Relaxed structures: PbCd2SeTe2

Films of PbCd2SeTe2 with (010) faces were cut to different thicknesses. Each has the bulk's composition, and bare surfaces. Indices refer to the conventional cell of the ordered crystal (Cm). The in-plane lattice was held at the bulk's, and all atoms relaxed.

PbCd2SeTe2 (Cm), relaxed in HSE06:
{"group": "Cm", "cell": {"a": 15.481, "b": 4.546, "c": 6.656, "beta": 110.57}, "sites": [["Cd", "2a", 0.0076, 0, 0.9969], ["Cd", "2a", 0.1567, 0.5, 0.6666], ["Pb", "2a", 0.3435, 0, 0.3551], ["Se", "2a", 0.014, 0.5, 0.793], ["Te", "2a", 0.1521, 0, 0.4064], ["Te", "2a", 0.3261, 0.5, 0.0319]]}

The (010) surface of PbCd2SeTe2 (Cm), 4.5 Å film, relaxed in HSE06:
12
Lattice="14.5433 -0.0078 0 -0.5585 6.6353 0 0 0 15.2517" pbc="T T F"
Pb 12.026 3.413 6.162
Te 9.378 1.866 6.279
Te 4.603 1.704 6.608
Se -0.081 1.879 6.589
Cd 6.99 3.074 7.208
Cd 2.186 2.973 7.356
Cd 9.178 6.287 7.896
Cd 13.983 6.388 8.044
Te 11.595 5.018 8.644
Se 6.911 5.193 8.662
Te 1.828 5.188 8.973
Pb 5.033 0.099 9.09

The (010) surface of PbCd2SeTe2 (Cm), 4.5 Å film, relaxed in PBEsol:
12
Lattice="14.3433 -0.0199 0 -0.5564 6.5697 0 0 0 15.2517" pbc="T T F"
Pb 11.864 3.389 6.19
Te 9.24 1.834 6.276
Te 4.533 1.686 6.571
Se -0.078 1.851 6.554
Cd 6.891 3.034 7.231
Cd 2.157 2.938 7.365
Cd 9.051 6.213 7.886
Cd 13.784 6.309 8.021
Te 11.427 4.961 8.681
Se 6.815 5.126 8.698
Te 1.79 5.129 8.976
Pb 4.971 0.114 9.062

The (010) surface of PbCd2SeTe2 (Cm), 4.5 Å film, relaxed in r2SCAN:
12
Lattice="14.5302 -0.0355 0 -0.5707 6.6199 0 0 0 15.2517" pbc="T T F"
Pb 12.016 3.406 6.177
Te 9.37 1.839 6.278
Te 4.589 1.693 6.567
Se -0.097 1.871 6.591
Cd 6.98 3.045 7.202
Cd 2.182 2.953 7.351
Cd 9.162 6.245 7.9
Cd 13.96 6.337 8.05
Te 11.569 4.985 8.685
Se 6.883 5.163 8.66
Te 1.82 5.167 8.974
Pb 5.036 0.114 9.075

The (010) surface of PbCd2SeTe2 (Cm), 6.8 Å film, relaxed in HSE06:
18
Lattice="14.5433 -0.0078 0 -0.5585 6.6353 0 0 0 17.5035" pbc="T T F"
Pb 12.024 3.393 6.19
Te 4.582 1.908 6.328
Te 9.544 1.567 6.368
Se 14.362 1.746 6.515
Cd 2.087 3.024 6.992
Cd 7.165 2.959 6.991
Pb 4.946 0.008 8.752
Cd 9.753 0.014 8.752
Cd 14.266 0.348 8.752
Se 7.132 4.902 8.752
Te 11.643 5.019 8.752
Te 1.666 5.221 8.752
Cd 2.087 3.024 10.511
Cd 7.165 2.959 10.513
Se 14.362 1.746 10.989
Te 9.544 1.567 11.135
Te 4.582 1.908 11.176
Pb 12.024 3.393 11.314

The (010) surface of PbCd2SeTe2 (Cm), 6.8 Å film, relaxed in PBEsol:
18
Lattice="14.3433 -0.0199 0 -0.5564 6.5697 0 0 0 17.5035" pbc="T T F"
Pb 11.864 3.359 6.217
Te 4.519 1.876 6.334
Te 9.403 1.538 6.378
Se 14.175 1.693 6.516
Cd 7.057 2.911 7.047
Cd 2.066 2.979 7.06
Pb 4.899 -0.001 8.752
Cd 9.622 0.036 8.752
Cd 14.07 0.341 8.752
Se 7.011 4.883 8.752
Te 11.461 4.976 8.752
Te 1.617 5.19 8.752
Cd 2.066 2.979 10.443
Cd 7.057 2.911 10.457
Se 14.175 1.693 10.987
Te 9.403 1.538 11.125
Te 4.519 1.876 11.169
Pb 11.864 3.359 11.286

The (010) surface of PbCd2SeTe2 (Cm), 6.8 Å film, relaxed in r2SCAN:
18
Lattice="14.5302 -0.0355 0 -0.5707 6.6199 0 0 0 17.5035" pbc="T T F"
Pb 12.016 3.376 6.182
Te 4.572 1.898 6.329
Te 9.534 1.539 6.358
Se 14.342 1.708 6.509
Cd 7.16 2.923 7.015
Cd 2.081 3 7.026
Pb 4.95 -0.012 8.752
Cd 9.753 0.014 8.752
Cd 14.239 0.328 8.752
Se 7.122 4.888 8.752
Te 11.611 4.983 8.752
Te 1.633 5.22 8.752
Cd 7.16 2.923 10.488
Cd 2.081 3 10.478
Se 14.342 1.708 10.994
Te 9.534 1.539 11.145
Te 4.572 1.898 11.174
Pb 12.016 3.376 11.322

The (010) surface of PbCd2SeTe2 (Cm), 9.0 Å film, relaxed in HSE06:
24
Lattice="14.5433 -0.0078 0 -0.5585 6.6353 0 0 0 19.7552" pbc="T T F"
Te 9.549 1.649 6.308
Te 4.597 1.924 6.26
Pb 12.055 3.448 6.281
Se 14.328 1.698 6.601
Cd 2.085 2.893 7.083
Cd 7.158 2.936 7.053
Pb 4.404 6.518 8.536
Cd 9.701 0.055 8.626
Se 7.134 4.92 8.729
Cd 14.432 0.209 8.769
Te 1.699 5.071 8.802
Te 11.59 5.119 8.815
Te 4.598 1.805 10.94
Se 0.142 1.606 11.026
Te 9.249 1.749 10.953
Cd 6.881 3.53 10.986
Cd 2.15 3.377 11.129
Pb 11.955 3.197 11.219
Cd 9.077 6.207 12.672
Cd -0.393 6.258 12.702
Se 6.777 5.02 13.155
Te 1.998 4.971 13.447
Pb 5.063 0.134 13.474
Te 11.589 5.238 13.496

The (010) surface of PbCd2SeTe2 (Cm), 9.0 Å film, relaxed in PBEsol:
24
Lattice="14.3433 -0.0199 0 -0.5564 6.5697 0 0 0 19.7552" pbc="T T F"
Te 9.421 1.618 6.338
Te 4.535 1.904 6.272
Pb 11.896 3.427 6.349
Se 14.125 1.641 6.619
Cd 7.058 2.878 7.118
Cd 2.058 2.832 7.154
Pb 4.355 6.431 8.525
Cd 9.582 0.079 8.658
Se 7.032 4.889 8.738
Cd 14.223 0.2 8.793
Te 1.647 5.029 8.808
Te 11.412 5.065 8.874
Te 9.097 1.734 10.947
Te 4.518 1.79 10.881
Se 0.139 1.614 11.017
Cd 6.773 3.495 10.962
Cd 2.132 3.374 11.097
Pb 11.804 3.137 11.23
Cd 8.951 6.107 12.602
Cd -0.392 6.173 12.637
Se 6.675 4.936 13.136
Pb 5.002 0.152 13.407
Te 1.972 4.913 13.417
Te 11.429 5.179 13.483

The (010) surface of PbCd2SeTe2 (Cm), 9.0 Å film, relaxed in r2SCAN:
24
Lattice="14.5302 -0.0355 0 -0.5707 6.6199 0 0 0 19.7552" pbc="T T F"
Te 9.551 1.623 6.31
Te 4.591 1.919 6.262
Pb 12.05 3.445 6.296
Se 14.294 1.654 6.604
Cd 2.075 2.848 7.117
Cd 7.16 2.893 7.084
Pb 4.394 6.47 8.519
Cd 9.707 0.064 8.649
Se 7.133 4.908 8.723
Cd 14.4 0.191 8.786
Te 1.66 5.064 8.786
Te 11.558 5.083 8.852
Te 4.578 1.791 10.903
Se 0.153 1.616 11.032
Te 9.21 1.736 10.969
Cd 6.849 3.519 10.969
Cd 2.157 3.392 11.107
Pb 11.944 3.142 11.236
Cd 9.054 6.14 12.638
Cd -0.39 6.22 12.671
Se 6.744 4.982 13.151
Te 2.001 4.951 13.445
Pb 5.07 0.152 13.459
Te 11.571 5.211 13.493

The (010) surface of PbCd2SeTe2 (Cm), 11.3 Å film, relaxed in HSE06:
30
Lattice="14.5433 -0.0078 0 -0.5585 6.6353 0 0 0 22.007" pbc="T T F"
Pb 12.054 3.411 6.195
Te 9.567 1.59 6.324
Te 4.627 1.791 6.327
Se 14.366 1.744 6.591
Cd 2.15 2.892 7.068
Cd 7.181 2.873 7.065
Cd 9.107 6.579 8.619
Cd 14.434 0.21 8.731
Se 7.093 4.848 8.741
Te 11.61 5.106 8.698
Te 1.731 5.172 8.671
Pb 4.974 0.024 8.785
Te 9.238 1.506 11.003
Se 0.11 1.586 11.003
Te 4.473 2.149 11.003
Pb 11.933 3.075 11.003
Cd 1.934 3.533 11.003
Cd 7.089 3.461 11.003
Pb 4.974 0.024 13.222
Cd 14.434 0.21 13.276
Se 7.093 4.848 13.266
Te 11.61 5.106 13.309
Te 1.731 5.172 13.336
Cd 9.107 6.579 13.388
Cd 2.15 2.892 14.939
Cd 7.181 2.873 14.942
Se 14.366 1.744 15.416
Te 9.567 1.59 15.683
Te 4.627 1.791 15.68
Pb 12.054 3.411 15.812

The (010) surface of PbCd2SeTe2 (Cm), 11.3 Å film, relaxed in PBEsol:
30
Lattice="14.3433 -0.0199 0 -0.5564 6.5697 0 0 0 22.007" pbc="T T F"
Pb 11.933 3.42 6.296
Te 9.507 1.554 6.378
Te 4.622 1.619 6.493
Se -0.132 1.747 6.639
Cd 2.203 2.796 7.239
Cd 7.131 2.754 7.178
Se 6.963 4.812 8.717
Te 1.695 5.165 8.653
Cd 8.976 6.511 8.661
Cd 14.224 0.22 8.762
Te 11.441 5.054 8.808
Pb 4.931 0.01 9.025
Te 8.918 1.451 11.003
Se 0.059 1.616 11.003
Te 4.295 2.303 11.003
Pb 11.668 2.936 11.003
Cd 6.902 3.506 11.003
Cd 1.774 3.625 11.003
Pb 4.931 0.01 12.982
Cd 14.224 0.22 13.245
Te 11.441 5.054 13.199
Se 6.963 4.812 13.29
Cd 8.976 6.511 13.346
Te 1.695 5.165 13.354
Cd 2.203 2.796 14.768
Cd 7.131 2.754 14.829
Se -0.132 1.747 15.368
Te 4.622 1.619 15.514
Te 9.507 1.554 15.629
Pb 11.933 3.42 15.711

The (010) surface of PbCd2SeTe2 (Cm), 11.3 Å film, relaxed in r2SCAN:
30
Lattice="14.5302 -0.0355 0 -0.5707 6.6199 0 0 0 22.007" pbc="T T F"
Pb 12.075 3.421 6.226
Te 9.615 1.555 6.331
Te 4.659 1.689 6.409
Se 14.366 1.722 6.609
Cd 7.22 2.787 7.113
Cd 2.192 2.828 7.154
Te 1.704 5.186 8.638
Cd 9.087 6.55 8.639
Cd 14.405 0.197 8.748
Se 7.07 4.828 8.703
Te 11.583 5.068 8.761
Pb 4.977 0.011 8.92
Te 9.093 1.474 11.003
Se 0.089 1.614 11.003
Te 4.386 2.26 11.003
Pb 11.856 2.97 11.003
Cd 7.011 3.511 11.003
Cd 1.845 3.615 11.003
Pb 4.977 0.011 13.087
Te 11.583 5.068 13.246
Cd 14.405 0.197 13.259
Se 7.07 4.828 13.304
Te 1.704 5.186 13.369
Cd 9.087 6.55 13.368
Cd 2.192 2.828 14.853
Cd 7.22 2.787 14.894
Se 14.366 1.722 15.398
Te 4.659 1.689 15.598
Te 9.615 1.555 15.676
Pb 12.075 3.421 15.781
